CsNa2As (Fm-3m)

This crystal was built from KNa2Sb (Fm-3m) by replacing K by Cs, then replacing Sb by As.

Method
Structure relaxed by PBEsol in the program VASP. Also run on that structure: G0W0@HSE06 (VASP). Relaxed separately: the machine-learned potential MACE-MPA-0.

Computing times, on virtual CPUs of a shared AMD EPYC server
Method | k-points | One run
PBEsol (VASP) | 7×7×7 | not given
r2SCAN (GPAW) | 7×7×7 | 2.7 min on 2 CPUs
OFR2 (VASP) | 7×7×7 | not given
HSEsol (VASP) | 3×3×3 | not given
HSE06 (VASP) | 3×3×3 | not given
G0W0@HSE06 (VASP) | 3×3×3 | not given
evGW0@r2SCAN (VASP) | 3×3×3 | not given
RPA@r2SCAN (VASP) | n/a | not given
MACE-MPA-0 | n/a | under 1 s on 1 CPU
One run is the wall time to compute the 4-atom cell from scratch, at fixed geometry with those k-points, plus any analysis of its bands, orbitals and charges, which differs between methods. Semilocal runs correct the energies, forces and stresses of HSEsol (VASP) and HSE06 (VASP) for a coarse k-mesh, and a single run's time leaves them out. The RPA's time for a cell covers about twenty starts of its program, on the primitive cell and several k-meshes, which count as one run.

A machine-learned potential finds that this structure, once disturbed, distorts and gains at least 116 meV per atom. The G0W0@HSE06 gap is rough, as its basis and k-mesh aren't fully converged.

Structure
The crystal is cubic (Fm-3m). Its primitive cell in fractional coordinates:
a, b, c = 5.42, 5.42, 5.42 Å; α, β, γ = 60°, 60°, 60°
Na 0.25 0.25 0.25
Na 0.75 0.75 0.75
Cs 0.5 0.5 0.5
As 0 0 0

Properties
Property | Method and value
Band gap (eV) | PBEsol gives 0.58, G0W0@HSE06 gives 1.80
Formation energy (eV/atom) | PBEsol gives −0.285, MACE-MPA-0 gives −0.276
Volume per atom (Å³) | PBEsol gives 28.15, MACE-MPA-0 gives 28.65
Bulk modulus (GPa) | PBEsol gives 21, MACE-MPA-0 gives 21
Harmonic-mean electron mass (m_e) | PBEsol gives 0.074

In PBEsol the gap is direct; the valence edge is mainly As p; the conduction edge is mainly Na s and As s. The self-consistent evGW0@r2SCAN in the program VASP gives a band gap of 1.77 eV. Local-orbital LDA in the program SIESTA disagrees on the formation energy, giving −0.422 eV/atom.

Stability
At 0 K, PBEsol finds no imaginary vibration at the zone centre, though r2SCAN in the program GPAW finds almost no stiffness against one strain. The RPA's numerical error is about 5 meV per atom in a crystal with a clear gap and 15 in one without, or at times three times that, so it doesn't resolve smaller differences. In RPA@r2SCAN (VASP), at the PBEsol geometry and so with some strain energy, this crystal's formation energy from the elements is −0.443 eV/atom.